Crystal record: Nb5TeSeS2 (Cm)

Nb5TeSeS2 was derived from Nb5Se2S2 (C2/m) by replacing 50% of the Se by Te in an ordered pattern.

We optimised the atoms and lattice with plane-wave PBEsol in VASP, keeping the symmetry. We then ran LAK (VASP) on the result. For comparison we relaxed it with the machine-learned potential PET-OMat-S.

Computing times, on virtual CPUs of a shared server
Method | k-points | One run
PBEsol (VASP) | 10×10×10 | 2.6 min on 12 CPUs
LAK (VASP) | 10×10×10 | 5.8 min on 12 CPUs
PET-OMat-S | n/a | under 1 s on 1 CPU
One run is the wall time to compute the 9-atom cell from scratch, at fixed geometry with those k-points, plus any analysis of its bands, orbitals and charges, which differs between methods.

The density of states is a broadened average over interpolated bands, and can be 20% or more from the value at the Fermi level itself. The formation energy's elemental references include the S8 molecule.

The crystal is monoclinic, Cm (No. 8), with a = 13.590 Å, b = 3.391 Å, c = 9.422 Å, β = 131.8°. Its sites are S 2a (0.2583, 0, 0.199), 2a (0.7435, 0, 0.807); Te 2a (0.9492, 0, 0.634); Se 2a (0.0540, 0, 0.354); Nb 2a (0.9983, 0, 0.999), 2a (0.3746, 0, 0.080), 2a (0.6336, 0, 0.934), 2a (0.6863, 0, 0.313), 2a (0.3023, 0, 0.678).

At 0 K, PET-OMat-S finds no imaginary vibration in a supercell of 36 atoms. Its PBEsol energy of mixing from Nb5Se2S2 and Nb5Te2S2 in the C2/m structure is +6 meV/atom.

Property | PBEsol | PET-OMat-S | LAK
Formation energy (eV/atom) | −0.809 | −0.704 | n/a
Volume per atom (Å³) | 17.98 | 18.85 | n/a
Bulk modulus (GPa) | n/a | 110 | n/a
Density of states within 0.4 eV of E_F (states/eV per atom) | 0.55 | n/a | 0.48

It has no band gap in PBEsol, and the states at the Fermi level are mainly Nb d. The tight-binding model GFN1-xTB disagrees on the density of states within 0.4 eV of E_F, giving 1.53 states/eV per atom.